Computed properties of KBaSb (F-43m)

This crystal was derived from KBaP (F-43m) by replacing P by Sb.

VASP relaxed the cell in r2SCAN, with PBE PAW potentials (K_sv, Sb, Ba_sv_GW), a 520 eV cutoff, Gaussian smearing of 0.02 eV. A copy was also relaxed with the hybrid HSE06 (VASP).

Computing times, on virtual CPUs of a shared Intel Xeon server
Method | k-points | One run
r2SCAN (VASP) | 6×6×6 | not given
TASK (GPAW) | 6×6×6 | 65 s on 2 CPUs
SCAN (GPAW) | 6×6×6 | 88 s on 2 CPUs
DD-r2SCANH (VASP) | 4×4×4 | not given
HSE06 (VASP) | 3×3×3 | not given
RPA@r2SCAN (VASP) | n/a | not given
One run is the wall time to compute the 3-atom cell from scratch, at fixed geometry with those k-points, plus any analysis of its bands, orbitals and charges, which differs between methods. One run of DD-r2SCANH (VASP) leaves out the run for its permittivity. Semilocal runs correct the energies, forces and stresses of HSE06 (VASP) for a coarse k-mesh, and a single run's time leaves them out. The RPA's time for a cell covers about twenty starts of its program, on the primitive cell and several k-meshes, which count as one run.

Spin-orbit coupling is left out of the gap, though the crystal holds Sb. A mobility here is the drift mobility that phonons alone allow, with no impurities, defects or alloy disorder; a Hall mobility can be 0.6 to 2 times that. It is from the Boltzmann equation at the r2SCAN geometry, with bands fitted to a separate HSE06 run and spin–orbit coupling added. The phonons and couplings are PBEsol's, as the program for them takes no meta-GGA. The phonons are adjusted to match the speeds of sound and zone-centre vibrations of r2SCAN (VASP), and PBEsol's permittivity is lowered by a rule tuned to measured ones. In tests with r2SCAN the mobility was 0.7 to 1.2 times the highest measured one for the purest crystals (Si, Ge, GaAs and InP). Across 33 crystals this ratio was typically 1.3, as it was with PBEsol, and between 0.8 and 5 in four cases out of five. A change of under about 10% can be numerical. For electrons, two kinds of valley lie so close in energy that HSE06's usual error could change the mobility greatly. The HSE06 k-mesh is coarse, which can put its gap about 0.05 eV off.

The crystal is cubic (F-43m). Its primitive cell in POSCAR format:
KBaSb
1.0
0 4.1241 4.1241
4.1241 0 4.1241
4.1241 4.1241 0
Sb K Ba
1 1 1
Direct
0.75 0.75 0.75
0 0 0
0.5 0.5 0.5

Property | Method and value
Band gap (eV) | r2SCAN gives 1.58, HSE06 gives 1.78
Formation energy (eV/atom) | r2SCAN gives −0.977, HSE06 gives −0.900
Volume per atom (Å³) | r2SCAN gives 46.76, HSE06 gives 46.64
Electron mobility at 300 K (mean over directions), in cm²/(V s) | r2SCAN gives 175

In r2SCAN the valence edge is mainly Sb p; the conduction edge is mainly Sb s. TASK in the program GPAW disagrees on the band gap, giving 2.58 eV. All-electron PBEsol+SOC in the program Elk disagrees on the band gap, giving 0.99 eV.

At 0 K, r2SCAN finds no imaginary vibration at the zone centre. The RPA's numerical error is about 5 meV per atom in a crystal with a clear gap and 15 in one without, or at times three times that, so it doesn't resolve smaller differences. In RPA@r2SCAN (VASP), at the r2SCAN geometry, this crystal's formation energy from the elements is −0.918 eV/atom.